Relaxed structures: ZrSiTe

One point defect at a time was put into ZrSiTe: Si vacancy; Si-on-Te antisite; Te interstitial. The perfect cell has 24 atoms. Its lattice was held, and the atoms relaxed.

ZrSiTe (P4/nmm), relaxed in PBEsol (GPAW):
{"group": "P4/nmm", "origin": 2, "cell": {"a": 3.717, "c": 8.893}, "sites": [["Si", "2b", 0.25, 0.75, 0.5], ["Te", "2c", 0.25, 0.25, 0.8715], ["Zr", "2c", 0.25, 0.25, 0.264]]}

A neutral Si vacancy in ZrSiTe (P4/nmm), 24-atom cell, relaxed in PBEsol (GPAW):
{"group": "I-4m2", "cell": {"a": 7.434, "c": 17.785}, "sites": [["Si", "2d", 0, 0.5, 0.75], ["Si", "4e", 0, 0, 0.2477], ["Si", "8h", 0.2465, 0.2535, 0.75], ["Te", "8i", 0, 0.2482, 0.5643], ["Te", "8i", 0, 0.254, 0.0686], ["Zr", "8i", 0, 0.2432, 0.365], ["Zr", "8i", 0, 0.252, 0.8689]]}

A neutral Si-on-Te antisite in ZrSiTe (P4/nmm), 24-atom cell, relaxed in PBEsol (GPAW):
{"group": "I4mm", "cell": {"a": 7.434, "c": 17.785}, "sites": [["Si", "2a", 0, 0, 0.0957], ["Si", "8d", 0, 0.2486, 0.2491], ["Si", "8d", 0, 0.2508, 0.7473], ["Te", "2a", 0, 0, 0.5614], ["Te", "4b", 0, 0.5, 0.0622], ["Te", "8c", 0.2448, 0.2448, 0.9374], ["Zr", "2a", 0, 0, 0.3692], ["Zr", "2a", 0, 0, 0.8642], ["Zr", "4b", 0, 0.5, 0.367], ["Zr", "8c", 0.2473, 0.2473, 0.129]]}

A neutral Te interstitial in ZrSiTe (P4/nmm), 24-atom cell, relaxed in PBEsol (GPAW):
25
Lattice="-7.4336 0 0 0 0 -7.4336 -3.7168 -8.8925 -3.7168" pbc="T T T"
Zr -3.717 -6.624 -9.397
Zr -7.434 -6.398 -9.287
Te -9.299 -7.823 -7.576
Te -5.568 -7.823 -7.576
Si -3.717 -4.482 -7.541
Zr -5.571 -2.382 -7.496
Zr -1.863 -2.382 -7.496
Si -7.434 -4.561 -7.162
Zr -7.434 -6.758 -5.761
Si -5.409 -4.491 -5.778
Si -2.025 -4.491 -5.778
Zr -3.717 -6.597 -5.657
Te -7.434 -1.204 -5.636
Te -3.717 -1.167 -5.623
Te -7.434 -4.593 -4.055
Te -9.245 -7.78 -3.758
Te -5.622 -7.78 -3.758
Si -3.717 -4.492 -3.814
Zr -5.565 -2.425 -3.767
Zr -1.868 -2.425 -3.767
Si -5.318 -4.515 -1.917
Si -2.115 -4.515 -1.917
Te -3.717 -1.159 -1.934
Te -7.434 -0.806 -1.924
Si -7.434 -3.482 -1.715
